Relaxed structures: Ta2AuAl

In Ta2AuAl, every Au atom was replaced by Cu, Zn or Ag. Each began in the structure of Ta2AuAl, and the atoms and the lattice relaxed within its symmetry.

Ta2AuAl (I4/mmm), relaxed in SOGGA (VASP):
{"group": "I4/mmm", "cell": {"a": 3.891, "c": 8.665}, "sites": [["Al", "2a", 0, 0, 0], ["Au", "2b", 0, 0, 0.5], ["Ta", "4d", 0, 0.5, 0.25]]}

Ta2AuAl (I4/mmm), relaxed in SCAN (VASP):
{"group": "I4/mmm", "cell": {"a": 3.87, "c": 8.72}, "sites": [["Al", "2a", 0, 0, 0], ["Au", "2b", 0, 0, 0.5], ["Ta", "4d", 0, 0.5, 0.25]]}

Ta2AuAl (I4/mmm), relaxed in HSE06 (our DFT code):
{"group": "I4/mmm", "cell": {"a": 3.917, "c": 8.735}, "sites": [["Al", "2a", 0, 0, 0], ["Au", "2b", 0, 0, 0.5], ["Ta", "4d", 0, 0.5, 0.25]]}

Ta2CuAl (I4/mmm), relaxed in PBEsol (our DFT code):
{"group": "I4/mmm", "cell": {"a": 3.93, "c": 7.98}, "sites": [["Al", "2a", 0, 0, 0], ["Cu", "2b", 0, 0, 0.5], ["Ta", "4d", 0, 0.5, 0.25]]}

Ta2CuAl (I4/mmm), relaxed in SOGGA (VASP):
{"group": "I4/mmm", "cell": {"a": 3.927, "c": 7.958}, "sites": [["Al", "2a", 0, 0, 0], ["Cu", "2b", 0, 0, 0.5], ["Ta", "4d", 0, 0.5, 0.25]]}

Ta2CuAl (I4/mmm), relaxed in LDA (GPAW):
{"group": "I4/mmm", "cell": {"a": 3.897, "c": 7.913}, "sites": [["Al", "2a", 0, 0, 0], ["Cu", "2b", 0, 0, 0.5], ["Ta", "4d", 0, 0.5, 0.25]]}

Ta2CuAl (I4/mmm), relaxed in SCAN (VASP):
{"group": "I4/mmm", "cell": {"a": 3.906, "c": 8.04}, "sites": [["Al", "2a", 0, 0, 0], ["Cu", "2b", 0, 0, 0.5], ["Ta", "4d", 0, 0.5, 0.25]]}

Ta2CuAl (I4/mmm), relaxed in HSE06 (our DFT code):
{"group": "I4/mmm", "cell": {"a": 3.951, "c": 8.056}, "sites": [["Al", "2a", 0, 0, 0], ["Cu", "2b", 0, 0, 0.5], ["Ta", "4d", 0, 0.5, 0.25]]}

Ta2ZnAl (I4/mmm), relaxed in PBEsol (our DFT code):
{"group": "I4/mmm", "cell": {"a": 3.912, "c": 8.358}, "sites": [["Al", "2a", 0, 0, 0], ["Ta", "4d", 0, 0.5, 0.25], ["Zn", "2b", 0, 0, 0.5]]}

Ta2ZnAl (I4/mmm), relaxed in SOGGA (VASP):
{"group": "I4/mmm", "cell": {"a": 3.909, "c": 8.335}, "sites": [["Al", "2a", 0, 0, 0], ["Ta", "4d", 0, 0.5, 0.25], ["Zn", "2b", 0, 0, 0.5]]}

Ta2ZnAl (I4/mmm), relaxed in LDA (GPAW):
{"group": "I4/mmm", "cell": {"a": 3.876, "c": 8.284}, "sites": [["Al", "2a", 0, 0, 0], ["Ta", "4d", 0, 0.5, 0.25], ["Zn", "2b", 0, 0, 0.5]]}

Ta2ZnAl (I4/mmm), relaxed in SCAN (VASP):
{"group": "I4/mmm", "cell": {"a": 3.891, "c": 8.41}, "sites": [["Al", "2a", 0, 0, 0], ["Ta", "4d", 0, 0.5, 0.25], ["Zn", "2b", 0, 0, 0.5]]}

Ta2ZnAl (I4/mmm), relaxed in HSE06 (our DFT code):
{"group": "I4/mmm", "cell": {"a": 3.942, "c": 8.429}, "sites": [["Al", "2a", 0, 0, 0], ["Ta", "4d", 0, 0.5, 0.25], ["Zn", "2b", 0, 0, 0.5]]}

Ta2AgAl (I4/mmm), relaxed in PBEsol (our DFT code) (doubtful: two programs disagree under PBEsol):
{"group": "I4/mmm", "cell": {"a": 3.901, "c": 8.738}, "sites": [["Ag", "2b", 0, 0, 0.5], ["Al", "2a", 0, 0, 0], ["Ta", "4d", 0, 0.5, 0.25]]}

Ta2AgAl (I4/mmm), relaxed in SOGGA (VASP):
{"group": "I4/mmm", "cell": {"a": 3.898, "c": 8.7}, "sites": [["Ag", "2b", 0, 0, 0.5], ["Al", "2a", 0, 0, 0], ["Ta", "4d", 0, 0.5, 0.25]]}

Ta2AgAl (I4/mmm), relaxed in LDA (GPAW):
{"group": "I4/mmm", "cell": {"a": 3.864, "c": 8.678}, "sites": [["Ag", "2b", 0, 0, 0.5], ["Al", "2a", 0, 0, 0], ["Ta", "4d", 0, 0.5, 0.25]]}

Ta2AgAl (I4/mmm), relaxed in SCAN (VASP):
{"group": "I4/mmm", "cell": {"a": 3.882, "c": 8.803}, "sites": [["Ag", "2b", 0, 0, 0.5], ["Al", "2a", 0, 0, 0], ["Ta", "4d", 0, 0.5, 0.25]]}

Ta2AgAl (I4/mmm), relaxed in HSE06 (our DFT code):
{"group": "I4/mmm", "cell": {"a": 3.931, "c": 8.768}, "sites": [["Ag", "2b", 0, 0, 0.5], ["Al", "2a", 0, 0, 0], ["Ta", "4d", 0, 0.5, 0.25]]}

Ta2ZnAl (I4/mmm), held on the lattice of Ta2AuAl, relaxed in r2SCAN (our DFT code):
{"group": "I4/mmm", "cell": {"a": 3.913, "c": 8.764}, "sites": [["Al", "2a", 0, 0, 0], ["Ta", "4d", 0, 0.5, 0.25], ["Zn", "2b", 0, 0, 0.5]]}

Ta2ZnAl (I4/mmm), held on the lattice of Ta2AuAl, relaxed in PBEsol (our DFT code):
{"group": "I4/mmm", "cell": {"a": 3.896, "c": 8.704}, "sites": [["Al", "2a", 0, 0, 0], ["Ta", "4d", 0, 0.5, 0.25], ["Zn", "2b", 0, 0, 0.5]]}

Ta2ZnAl (I4/mmm), held on the lattice of Ta2AuAl, relaxed in SOGGA (VASP):
{"group": "I4/mmm", "cell": {"a": 3.891, "c": 8.666}, "sites": [["Al", "2a", 0, 0, 0], ["Ta", "4d", 0, 0.5, 0.25], ["Zn", "2b", 0, 0, 0.5]]}

Ta2ZnAl (I4/mmm), held on the lattice of Ta2AuAl, relaxed in LDA (GPAW):
{"group": "I4/mmm", "cell": {"a": 3.864, "c": 8.669}, "sites": [["Al", "2a", 0, 0, 0], ["Ta", "4d", 0, 0.5, 0.25], ["Zn", "2b", 0, 0, 0.5]]}

Ta2ZnAl (I4/mmm), held on the lattice of Ta2AuAl, relaxed in SCAN (VASP):
{"group": "I4/mmm", "cell": {"a": 3.87, "c": 8.721}, "sites": [["Al", "2a", 0, 0, 0], ["Ta", "4d", 0, 0.5, 0.25], ["Zn", "2b", 0, 0, 0.5]]}

Ta2ZnAl (I4/mmm), held on the lattice of Ta2AuAl, relaxed in HSE06 (our DFT code):
{"group": "I4/mmm", "cell": {"a": 3.917, "c": 8.735}, "sites": [["Al", "2a", 0, 0, 0], ["Ta", "4d", 0, 0.5, 0.25], ["Zn", "2b", 0, 0, 0.5]]}
